Relaxed structures: GdCuIn

Films of GdCuIn with (10-10) faces were cut to different thicknesses. Each has the bulk's composition, and bare surfaces. The in-plane lattice was held at the bulk's, and all atoms relaxed.

GdCuIn (P-62m), spin-polarized, relaxed in r2SCAN (doubtful: it relaxed to a cell whose proportions differ from the given one's by over 8%):
{"group": "P-62m", "cell": {"a": 7.243, "c": 4.227}, "sites": [["Cu", "1a", 0, 0, 0], ["Cu", "2d", "1/3", "2/3", 0.5], ["Gd", "3f", 0, 0.5864, 0], ["In", "3g", 0, 0.2489, 0.5]]}

The (10-10) surface of GdCuIn (P-62m), 6.4 Å film, spin-polarized, relaxed in PBEsol:
9
Lattice="7.3768 0 0 0 3.9493 0 0 0 18.2654" pbc="T T F"
Gd 2.146 0 6.654
Cu 7.35 1.975 7.172
In 4.659 1.975 7.415
Cu 3.708 0 9.133
Gd 6.675 0 9.133
In 1.879 1.975 9.133
In 4.659 1.975 10.85
Cu 7.35 1.975 11.093
Gd 2.146 0 11.611

The (10-10) surface of GdCuIn (P-62m), 6.4 Å film, spin-polarized, relaxed in r2SCAN:
9
Lattice="7.2443 0 0 0 4.2231 0 0 0 18.2654" pbc="T T F"
Gd 2.11 0 6.692
Cu 7.239 2.112 7.197
In 4.543 2.112 7.462
Cu 3.626 0 9.133
Gd 6.55 0 9.133
In 1.882 2.112 9.133
In 4.543 2.112 10.804
Cu 7.239 2.112 11.068
Gd 2.11 0 11.574

The (10-10) surface of GdCuIn (P-62m), 12.8 Å film, spin-polarized, relaxed in PBEsol:
18
Lattice="7.3768 0 0 0 3.9493 0 0 0 24.6527" pbc="T T F"
Gd 2.149 0 6.643
Cu 7.357 1.975 7.167
In 4.637 1.975 7.394
Cu 3.695 0 9.141
Gd 6.693 0 9.111
In 1.85 1.975 9.19
In 4.63 1.975 10.736
Cu 0.002 1.975 11.254
Gd 2.183 0 11.767
Gd 5.871 0 12.886
Cu 3.69 1.975 13.399
In 0.942 1.975 13.916
Cu 0.007 0 15.512
Gd 3.004 0 15.542
In 5.538 1.975 15.462
In 0.949 1.975 17.258
Cu 3.669 1.975 17.486
Gd 5.838 0 18.01

The (10-10) surface of GdCuIn (P-62m), 12.8 Å film, spin-polarized, relaxed in r2SCAN:
18
Lattice="7.2443 0 0 0 4.2231 0 0 0 24.6527" pbc="T T F"
Gd 2.116 0 6.737
Cu 0.024 2.112 7.229
In 4.536 2.112 7.514
Cu 3.618 0 9.214
Gd 6.578 0 9.152
In 1.843 2.112 9.25
In 4.524 2.112 10.744
Cu 7.238 2.112 11.282
Gd 2.123 0 11.789
Gd 5.746 0 12.864
Cu 3.615 2.112 13.371
In 0.902 2.112 13.909
Cu 7.24 0 15.439
In 5.465 2.112 15.403
Gd 2.956 0 15.5
In 0.914 2.112 17.138
Cu 3.646 2.112 17.423
Gd 5.738 0 17.916

The (10-10) surface of GdCuIn (P-62m), 19.2 Å film, spin-polarized, relaxed in PBEsol:
27
Lattice="7.3768 0 0 0 3.9493 0 0 0 31.04" pbc="T T F"
Gd 2.149 0 6.634
Cu 7.352 1.975 7.16
In 4.632 1.975 7.384
Cu 3.691 0 9.138
Gd 6.694 0 9.102
In 1.845 1.975 9.193
In 4.628 1.975 10.734
Cu 7.374 1.975 11.26
Gd 2.18 0 11.767
Gd 5.863 0 12.887
Cu 3.696 1.975 13.399
In 0.933 1.975 13.911
Cu 0.007 0 15.52
Gd 3.043 0 15.52
In 5.529 1.975 15.52
In 0.933 1.975 17.129
Cu 3.696 1.975 17.641
Gd 5.863 0 18.153
Gd 2.18 0 19.273
Cu 7.374 1.975 19.78
In 4.628 1.975 20.306
In 1.845 1.975 21.847
Cu 3.691 0 21.902
Gd 6.694 0 21.938
In 4.632 1.975 23.656
Cu 7.352 1.975 23.88
Gd 2.149 0 24.406

The (10-10) surface of GdCuIn (P-62m), 19.2 Å film, spin-polarized, relaxed in r2SCAN:
27
Lattice="7.2443 0 0 0 4.2231 0 0 0 31.04" pbc="T T F"
Gd 2.111 0 6.785
Cu 0.019 2.112 7.281
In 4.533 2.112 7.569
Gd 6.58 0 9.206
Cu 3.613 0 9.265
In 1.84 2.112 9.302
In 4.531 2.112 10.795
Cu 7.236 2.112 11.335
Gd 2.122 0 11.843
Gd 5.751 0 12.927
Cu 3.626 2.112 13.428
In 0.903 2.112 13.953
Cu 0.006 0 15.52
Gd 2.995 0 15.52
In 5.444 2.112 15.52
In 0.903 2.112 17.087
Cu 3.626 2.112 17.612
Gd 5.751 0 18.113
Gd 2.122 0 19.197
Cu 7.236 2.112 19.705
In 4.531 2.112 20.245
In 1.84 2.112 21.738
Cu 3.613 0 21.775
Gd 6.58 0 21.835
In 4.533 2.112 23.471
Cu 0.019 2.112 23.759
Gd 2.111 0 24.255
